Relaxed structures: TaFeIr2

In TaFeIr2, every Fe atom was replaced by Co, Ni or Mo. Each began in the structure of TaFeIr2, and the atoms and the lattice relaxed within its symmetry.

TaFeIr2 (I-4m2), spin-polarized, not the ground state, relaxed in rev-vdW-DF2 (VASP):
{"group": "I-4m2", "cell": {"a": 3.823, "c": 7.757}, "sites": [["Fe", "2d", 0, 0.5, 0.75], ["Ir", "2b", 0, 0, 0.5], ["Ir", "2c", 0, 0.5, 0.25], ["Ta", "2a", 0, 0, 0]]}

TaFeIr2 (I-4m2), spin-polarized, not the ground state, relaxed in MS-B86bl (VASP):
{"group": "I-4m2", "cell": {"a": 3.792, "c": 7.925}, "sites": [["Fe", "2d", 0, 0.5, 0.75], ["Ir", "2b", 0, 0, 0.5], ["Ir", "2c", 0, 0.5, 0.25], ["Ta", "2a", 0, 0, 0]]}

TaFeIr2 (I-4m2), spin-polarized, not the ground state, relaxed in HSE12s (our DFT code):
{"group": "I-4m2", "cell": {"a": 3.758, "c": 8.347}, "sites": [["Fe", "2d", 0, 0.5, 0.75], ["Ir", "2b", 0, 0, 0.5], ["Ir", "2c", 0, 0.5, 0.25], ["Ta", "2a", 0, 0, 0]]}

TaCoIr2 (I-4m2), relaxed in PBEsol (our DFT code):
{"group": "I-4m2", "cell": {"a": 3.79, "c": 7.695}, "sites": [["Co", "2d", 0, 0.5, 0.75], ["Ir", "2b", 0, 0, 0.5], ["Ir", "2c", 0, 0.5, 0.25], ["Ta", "2a", 0, 0, 0]]}

TaCoIr2 (I-4m2), relaxed in rev-vdW-DF2 (VASP):
{"group": "I-4m2", "cell": {"a": 3.816, "c": 7.75}, "sites": [["Co", "2d", 0, 0.5, 0.75], ["Ir", "2b", 0, 0, 0.5], ["Ir", "2c", 0, 0.5, 0.25], ["Ta", "2a", 0, 0, 0]]}

TaCoIr2 (I-4m2), relaxed in MS-B86bl (VASP):
{"group": "I-4m2", "cell": {"a": 3.79, "c": 7.705}, "sites": [["Co", "2d", 0, 0.5, 0.75], ["Ir", "2b", 0, 0, 0.5], ["Ir", "2c", 0, 0.5, 0.25], ["Ta", "2a", 0, 0, 0]]}

TaCoIr2 (I-4m2), relaxed in HSE06 (our DFT code):
{"group": "I-4m2", "cell": {"a": 3.786, "c": 7.73}, "sites": [["Co", "2d", 0, 0.5, 0.75], ["Ir", "2b", 0, 0, 0.5], ["Ir", "2c", 0, 0.5, 0.25], ["Ta", "2a", 0, 0, 0]]}

TaCoIr2 (I-4m2), relaxed in HSE12s (our DFT code):
{"group": "I-4m2", "cell": {"a": 3.781, "c": 7.752}, "sites": [["Co", "2d", 0, 0.5, 0.75], ["Ir", "2b", 0, 0, 0.5], ["Ir", "2c", 0, 0.5, 0.25], ["Ta", "2a", 0, 0, 0]]}

TaNiIr2 (I-4m2), relaxed in PBEsol (our DFT code):
{"group": "I-4m2", "cell": {"a": 3.776, "c": 7.824}, "sites": [["Ir", "2b", 0, 0, 0.5], ["Ir", "2c", 0, 0.5, 0.25], ["Ni", "2d", 0, 0.5, 0.75], ["Ta", "2a", 0, 0, 0]]}

TaNiIr2 (I-4m2), relaxed in rev-vdW-DF2 (VASP):
{"group": "I-4m2", "cell": {"a": 3.803, "c": 7.883}, "sites": [["Ir", "2b", 0, 0, 0.5], ["Ir", "2c", 0, 0.5, 0.25], ["Ni", "2d", 0, 0.5, 0.75], ["Ta", "2a", 0, 0, 0]]}

TaNiIr2 (I-4m2), relaxed in MS-B86bl (VASP):
{"group": "I-4m2", "cell": {"a": 3.773, "c": 7.844}, "sites": [["Ir", "2b", 0, 0, 0.5], ["Ir", "2c", 0, 0.5, 0.25], ["Ni", "2d", 0, 0.5, 0.75], ["Ta", "2a", 0, 0, 0]]}

TaNiIr2 (I-4m2), relaxed in HSE06 (our DFT code):
{"group": "I-4m2", "cell": {"a": 3.765, "c": 7.9}, "sites": [["Ir", "2b", 0, 0, 0.5], ["Ir", "2c", 0, 0.5, 0.25], ["Ni", "2d", 0, 0.5, 0.75], ["Ta", "2a", 0, 0, 0]]}

TaNiIr2 (I-4m2), relaxed in HSE12s (our DFT code):
{"group": "I-4m2", "cell": {"a": 3.751, "c": 7.916}, "sites": [["Ir", "2b", 0, 0, 0.5], ["Ir", "2c", 0, 0.5, 0.25], ["Ni", "2d", 0, 0.5, 0.75], ["Ta", "2a", 0, 0, 0]]}

TaMoIr2 (I-4m2), relaxed in PBEsol (our DFT code):
{"group": "I-4m2", "cell": {"a": 3.894, "c": 7.985}, "sites": [["Ir", "2b", 0, 0, 0.5], ["Ir", "2c", 0, 0.5, 0.25], ["Mo", "2d", 0, 0.5, 0.75], ["Ta", "2a", 0, 0, 0]]}

TaMoIr2 (I-4m2), relaxed in rev-vdW-DF2 (VASP):
{"group": "I-4m2", "cell": {"a": 3.918, "c": 8.043}, "sites": [["Ir", "2b", 0, 0, 0.5], ["Ir", "2c", 0, 0.5, 0.25], ["Mo", "2d", 0, 0.5, 0.75], ["Ta", "2a", 0, 0, 0]]}

TaMoIr2 (I-4m2), relaxed in MS-B86bl (VASP):
{"group": "I-4m2", "cell": {"a": 3.897, "c": 7.998}, "sites": [["Ir", "2b", 0, 0, 0.5], ["Ir", "2c", 0, 0.5, 0.25], ["Mo", "2d", 0, 0.5, 0.75], ["Ta", "2a", 0, 0, 0]]}

TaMoIr2 (I-4m2), relaxed in HSE06 (our DFT code):
{"group": "I-4m2", "cell": {"a": 3.889, "c": 8.029}, "sites": [["Ir", "2b", 0, 0, 0.5], ["Ir", "2c", 0, 0.5, 0.25], ["Mo", "2d", 0, 0.5, 0.75], ["Ta", "2a", 0, 0, 0]]}

TaMoIr2 (I-4m2), relaxed in HSE12s (our DFT code):
{"group": "I-4m2", "cell": {"a": 3.88, "c": 8.019}, "sites": [["Ir", "2b", 0, 0, 0.5], ["Ir", "2c", 0, 0.5, 0.25], ["Mo", "2d", 0, 0.5, 0.75], ["Ta", "2a", 0, 0, 0]]}

TaMoIr2 (I-4m2), held on the lattice of TaFeIr2, relaxed in r2SCAN (our DFT code):
{"group": "I-4m2", "cell": {"a": 3.8, "c": 8.087}, "sites": [["Ir", "2b", 0, 0, 0.5], ["Ir", "2c", 0, 0.5, 0.25], ["Mo", "2d", 0, 0.5, 0.75], ["Ta", "2a", 0, 0, 0]]}

TaMoIr2 (I-4m2), held on the lattice of TaFeIr2, relaxed in PBEsol (our DFT code):
{"group": "I-4m2", "cell": {"a": 3.797, "c": 7.7}, "sites": [["Ir", "2b", 0, 0, 0.5], ["Ir", "2c", 0, 0.5, 0.25], ["Mo", "2d", 0, 0.5, 0.75], ["Ta", "2a", 0, 0, 0]]}

TaMoIr2 (I-4m2), held on the lattice of TaFeIr2, relaxed in rev-vdW-DF2 (VASP):
{"group": "I-4m2", "cell": {"a": 3.823, "c": 7.757}, "sites": [["Ir", "2b", 0, 0, 0.5], ["Ir", "2c", 0, 0.5, 0.25], ["Mo", "2d", 0, 0.5, 0.75], ["Ta", "2a", 0, 0, 0]]}

TaMoIr2 (I-4m2), held on the lattice of TaFeIr2, relaxed in MS-B86bl (VASP):
{"group": "I-4m2", "cell": {"a": 3.792, "c": 7.925}, "sites": [["Ir", "2b", 0, 0, 0.5], ["Ir", "2c", 0, 0.5, 0.25], ["Mo", "2d", 0, 0.5, 0.75], ["Ta", "2a", 0, 0, 0]]}

TaMoIr2 (I-4m2), held on the lattice of TaFeIr2, relaxed in HSE06 (our DFT code):
{"group": "I-4m2", "cell": {"a": 3.783, "c": 8.191}, "sites": [["Ir", "2b", 0, 0, 0.5], ["Ir", "2c", 0, 0.5, 0.25], ["Mo", "2d", 0, 0.5, 0.75], ["Ta", "2a", 0, 0, 0]]}

TaMoIr2 (I-4m2), held on the lattice of TaFeIr2, relaxed in HSE12s (our DFT code):
{"group": "I-4m2", "cell": {"a": 3.758, "c": 8.347}, "sites": [["Ir", "2b", 0, 0, 0.5], ["Ir", "2c", 0, 0.5, 0.25], ["Mo", "2d", 0, 0.5, 0.75], ["Ta", "2a", 0, 0, 0]]}
